Relaxed structures: CoMo3

In CoMo3, every Co atom was replaced by Ti, Mn, Ni or Ag. Each began in the structure of CoMo3, and the atoms and the lattice relaxed within its symmetry.

CoMo3 (R-3m), spin-polarized, not the ground state, relaxed in PBE (VASP):
{"group": "R-3m", "cell": {"a": 4.358, "c": 10.733}, "sites": [["Co", "3a", 0, 0, 0], ["Mo", "3b", 0, 0, 0.5], ["Mo", "6c", 0, 0, 0.2506]]}

MnMo3 (R-3m), spin-polarized, relaxed in PBE (VASP):
{"group": "R-3m", "cell": {"a": 4.376, "c": 10.674}, "sites": [["Mn", "3b", 0, 0, 0.5], ["Mo", "3a", 0, 0, 0], ["Mo", "6c", 0, 0, 0.2503]]}

NiMo3 (R-3m), unstable to distortion according to a learned potential, relaxed in PBE (VASP):
{"group": "R-3m", "cell": {"a": 4.366, "c": 10.696}, "sites": [["Mo", "3b", 0, 0, 0.5], ["Mo", "6c", 0, 0, 0.2499], ["Ni", "3a", 0, 0, 0]]}

AgMo3 (R-3m), held on the lattice of CoMo3, relaxed in PBE (VASP):
{"group": "R-3m", "cell": {"a": 4.358, "c": 10.733}, "sites": [["Ag", "3a", 0, 0, 0], ["Mo", "3b", 0, 0, 0.5], ["Mo", "6c", 0, 0, 0.2491]]}
